Relaxed structures: TiTaCo5Pt

In TiTaCo5Pt, every Co atom was replaced by Ni, Cu or Rh. Each began in the structure of TiTaCo5Pt, and the atoms and the lattice relaxed within its symmetry.

TiTaCo5Pt (Pmm2), relaxed in MS-B86bl (VASP):
{"group": "Pmm2", "cell": {"a": 3.606, "b": 3.655, "c": 7.301}, "sites": [["Co", "1b", 0, 0.5, 0.7526], ["Co", "1c", 0.5, 0, 0.2483], ["Co", "1c", 0.5, 0, 0.7527], ["Co", "1d", 0.5, 0.5, 0.5071], ["Co", "1d", 0.5, 0.5, 0.9927], ["Pt", "1b", 0, 0.5, 0.2462], ["Ta", "1a", 0, 0, 0.5126], ["Ti", "1a", 0, 0, 0.9879]]}

TiTaCo5Pt (Pmm2), relaxed in HSE06 (our DFT code):
{"group": "Pmm2", "cell": {"a": 3.603, "b": 3.643, "c": 7.277}, "sites": [["Co", "1b", 0, 0.5, 0.7528], ["Co", "1c", 0.5, 0, 0.248], ["Co", "1c", 0.5, 0, 0.7532], ["Co", "1d", 0.5, 0.5, 0.5068], ["Co", "1d", 0.5, 0.5, 0.9932], ["Pt", "1b", 0, 0.5, 0.2461], ["Ta", "1a", 0, 0, 0.5136], ["Ti", "1a", 0, 0, 0.9864]]}

TiTaCo5Pt (Pmm2), relaxed in BLYP (SIESTA):
{"group": "Pmm2", "cell": {"a": 3.68, "b": 3.739, "c": 7.475}, "sites": [["Co", "1b", 0, 0.5, 0.7533], ["Co", "1c", 0.5, 0, 0.2493], ["Co", "1c", 0.5, 0, 0.7532], ["Co", "1d", 0.5, 0.5, 0.509], ["Co", "1d", 0.5, 0.5, 0.9903], ["Pt", "1b", 0, 0.5, 0.245], ["Ta", "1a", 0, 0, 0.5135], ["Ti", "1a", 0, 0, 0.9864]]}

TiTaNi5Pt (Pmm2), relaxed in PBEsol (our DFT code):
{"group": "Pmm2", "cell": {"a": 3.656, "b": 3.68, "c": 7.293}, "sites": [["Ni", "1b", 0, 0.5, 0.7526], ["Ni", "1c", 0.5, 0, 0.2491], ["Ni", "1c", 0.5, 0, 0.7521], ["Ni", "1d", 0.5, 0.5, 0.5081], ["Ni", "1d", 0.5, 0.5, 0.9921], ["Pt", "1b", 0, 0.5, 0.246], ["Ta", "1a", 0, 0, 0.5106], ["Ti", "1a", 0, 0, 0.9894]]}

TiTaCu5Pt (Pmm2), relaxed in PBEsol (our DFT code):
{"group": "Pmm2", "cell": {"a": 2.66, "b": 4.367, "c": 9.217}, "sites": [["Cu", "1b", 0, 0.5, 0.2089], ["Cu", "1b", 0, 0.5, 0.7077], ["Cu", "1c", 0.5, 0, 0.2906], ["Cu", "1d", 0.5, 0.5, 0.447], ["Cu", "1d", 0.5, 0.5, 0.9601], ["Pt", "1c", 0.5, 0, 0.7993], ["Ta", "1a", 0, 0, 0.5399], ["Ti", "1a", 0, 0, 0.0467]]}

TiTaRh5Pt (Pmm2), relaxed in PBEsol (our DFT code):
{"group": "Pmm2", "cell": {"a": 3.817, "b": 3.849, "c": 7.695}, "sites": [["Pt", "1b", 0, 0.5, 0.2479], ["Rh", "1b", 0, 0.5, 0.7516], ["Rh", "1c", 0.5, 0, 0.2489], ["Rh", "1c", 0.5, 0, 0.7515], ["Rh", "1d", 0.5, 0.5, 0.5013], ["Rh", "1d", 0.5, 0.5, 0.9985], ["Ta", "1a", 0, 0, 0.5051], ["Ti", "1a", 0, 0, 0.9952]]}

TiTaRh5Pt (Pmm2), relaxed in MS-B86bl (VASP):
{"group": "Pmm2", "cell": {"a": 3.83, "b": 3.862, "c": 7.723}, "sites": [["Pt", "1b", 0, 0.5, 0.2487], ["Rh", "1b", 0, 0.5, 0.7508], ["Rh", "1c", 0.5, 0, 0.2494], ["Rh", "1c", 0.5, 0, 0.7507], ["Rh", "1d", 0.5, 0.5, 0.5008], ["Rh", "1d", 0.5, 0.5, 0.999], ["Ta", "1a", 0, 0, 0.5047], ["Ti", "1a", 0, 0, 0.9958]]}

TiTaRh5Pt (Pmm2), relaxed in HSE06 (our DFT code):
{"group": "Pmm2", "cell": {"a": 3.818, "b": 3.853, "c": 7.703}, "sites": [["Pt", "1b", 0, 0.5, 0.2481], ["Rh", "1b", 0, 0.5, 0.7516], ["Rh", "1c", 0.5, 0, 0.249], ["Rh", "1c", 0.5, 0, 0.7513], ["Rh", "1d", 0.5, 0.5, 0.5012], ["Rh", "1d", 0.5, 0.5, 0.9986], ["Ta", "1a", 0, 0, 0.5057], ["Ti", "1a", 0, 0, 0.9946]]}

TiTaRh5Pt (Pmm2), relaxed in BLYP (SIESTA):
{"group": "Pmm2", "cell": {"a": 3.929, "b": 3.96, "c": 7.916}, "sites": [["Pt", "1b", 0, 0.5, 0.2483], ["Rh", "1b", 0, 0.5, 0.751], ["Rh", "1c", 0.5, 0, 0.2497], ["Rh", "1c", 0.5, 0, 0.7507], ["Rh", "1d", 0.5, 0.5, 0.5016], ["Rh", "1d", 0.5, 0.5, 0.9983], ["Ta", "1a", 0, 0, 0.5051], ["Ti", "1a", 0, 0, 0.9952]]}

TiTaRh5Pt (Pmm2), held on the lattice of TiTaCo5Pt, relaxed in r2SCAN (our DFT code):
{"group": "Pmm2", "cell": {"a": 3.607, "b": 3.659, "c": 7.308}, "sites": [["Pt", "1b", 0, 0.5, 0.2463], ["Rh", "1b", 0, 0.5, 0.7535], ["Rh", "1c", 0.5, 0, 0.2465], ["Rh", "1c", 0.5, 0, 0.7538], ["Rh", "1d", 0.5, 0.5, 0.5016], ["Rh", "1d", 0.5, 0.5, 0.9982], ["Ta", "1a", 0, 0, 0.5048], ["Ti", "1a", 0, 0, 0.9953]]}

TiTaRh5Pt (Pmm2), held on the lattice of TiTaCo5Pt, relaxed in PBEsol (our DFT code):
{"group": "Pmm2", "cell": {"a": 3.589, "b": 3.648, "c": 7.279}, "sites": [["Pt", "1b", 0, 0.5, 0.2461], ["Rh", "1b", 0, 0.5, 0.7536], ["Rh", "1c", 0.5, 0, 0.2463], ["Rh", "1c", 0.5, 0, 0.754], ["Rh", "1d", 0.5, 0.5, 0.5016], ["Rh", "1d", 0.5, 0.5, 0.9982], ["Ta", "1a", 0, 0, 0.5047], ["Ti", "1a", 0, 0, 0.9954]]}
